Relaxed structures: NbWTe4

A uniaxial stress strained a sheet of NbWTe4 in its plane, at right angles to a shortest lattice vector. Positive strain is tensile. The atoms and the rest of the lattice relaxed, so that the only stress is the imposed one.

A sheet of NbWTe4, relaxed in r2SCAN+rVV10 (VASP):
6
Lattice="6.2356 0 0 0 3.5985 0 0 0 16.75" pbc="T T F"
Te 4.182 0 6.467
Te 1.015 1.799 6.626
W 6.117 0 8.373
Nb 3.235 1.799 8.373
Te 1.015 1.799 10.121
Te 4.182 0 10.28

A sheet of NbWTe4, relaxed in PBE (SIESTA):
6
Lattice="6.2892 0 0 0 3.6262 0 0 0 16.75" pbc="T T F"
Te 4.21 0 6.436
Te 1.033 1.813 6.593
W 6.171 0 8.373
Nb 3.259 1.813 8.373
Te 1.033 1.813 10.154
Te 4.21 0 10.31

A sheet of NbWTe4, +0.75% uniaxial strain in its plane, at right angles to a shortest lattice vector, relaxed in PBEsol (GPAW):
6
Lattice="6.1579 0 0 0 3.5183 0 0 0 16.75" pbc="T T F"
Te 4.126 0 6.461
Te 1.011 1.759 6.611
W 6.046 0 8.373
Nb 3.18 1.759 8.373
Te 1.011 1.759 10.136
Te 4.126 0 10.286

A sheet of NbWTe4, +0.75% uniaxial strain in its plane, at right angles to a shortest lattice vector, relaxed in PBE (SIESTA):
6
Lattice="6.3351 0 0 0 3.6212 0 0 0 16.75" pbc="T T F"
Te 4.242 0 6.441
Te 1.041 1.811 6.596
W 6.215 0 8.373
Nb 3.28 1.811 8.373
Te 1.041 1.811 10.15
Te 4.242 0 10.305

A sheet of NbWTe4, +1.5% uniaxial strain in its plane, at right angles to a shortest lattice vector, relaxed in PBEsol (GPAW):
6
Lattice="6.2037 0 0 0 3.5095 0 0 0 16.75" pbc="T T F"
Te 4.158 0 6.463
Te 1.02 1.755 6.615
W 6.087 0 8.373
Nb 3.202 1.755 8.373
Te 1.02 1.755 10.132
Te 4.158 0 10.283

A sheet of NbWTe4, +1.5% uniaxial strain in its plane, at right angles to a shortest lattice vector, relaxed in PBE (SIESTA):
6
Lattice="6.3823 0 0 0 3.6174 0 0 0 16.75" pbc="T T F"
Te 4.275 0 6.448
Te 1.05 1.809 6.599
W 6.26 0 8.373
Nb 3.299 1.809 8.373
Te 1.05 1.809 10.147
Te 4.275 0 10.299

A sheet of NbWTe4, +3% uniaxial strain in its plane, at right angles to a shortest lattice vector, relaxed in PBEsol (GPAW):
6
Lattice="6.2954 0 0 0 3.4889 0 0 0 16.75" pbc="T T F"
Te 4.223 0 6.469
Te 1.037 1.744 6.619
W 6.173 0 8.373
Nb 3.241 1.744 8.373
Te 1.037 1.744 10.128
Te 4.223 0 10.278

A sheet of NbWTe4, +3% uniaxial strain in its plane, at right angles to a shortest lattice vector, relaxed in r2SCAN+rVV10 (VASP):
6
Lattice="6.4243 0 0 0 3.5865 0 0 0 16.75" pbc="T T F"
Te 4.318 0 6.491
Te 1.046 1.793 6.641
W 6.3 0 8.373
Nb 3.317 1.793 8.373
Te 1.046 1.793 10.105
Te 4.318 0 10.256

A sheet of NbWTe4, +3% uniaxial strain in its plane, at right angles to a shortest lattice vector, relaxed in PBE (SIESTA):
6
Lattice="6.4766 0 0 0 3.6147 0 0 0 16.75" pbc="T T F"
Te 4.343 0 6.463
Te 1.066 1.807 6.606
W 6.355 0 8.373
Nb 3.337 1.807 8.373
Te 1.066 1.807 10.14
Te 4.343 0 10.283

A sheet of NbWTe4, +3% uniaxial strain in its plane, at right angles to a shortest lattice vector, other dimensions held, relaxed in PBEsol (GPAW):
6
Lattice="6.2954 0 0 0 3.5263 0 0 0 16.75" pbc="T T F"
Te 4.222 0 6.479
Te 1.035 1.763 6.626
W 6.177 0 8.373
Nb 3.245 1.763 8.373
Te 1.035 1.763 10.121
Te 4.222 0 10.267

A sheet of NbWTe4, +3% uniaxial strain in its plane, at right angles to a shortest lattice vector, other dimensions held, relaxed in PBE (SIESTA):
6
Lattice="6.4766 0 0 0 3.6248 0 0 0 16.75" pbc="T T F"
Te 4.342 0 6.467
Te 1.065 1.812 6.607
W 6.358 0 8.373
Nb 3.336 1.812 8.373
Te 1.065 1.812 10.139
Te 4.342 0 10.28
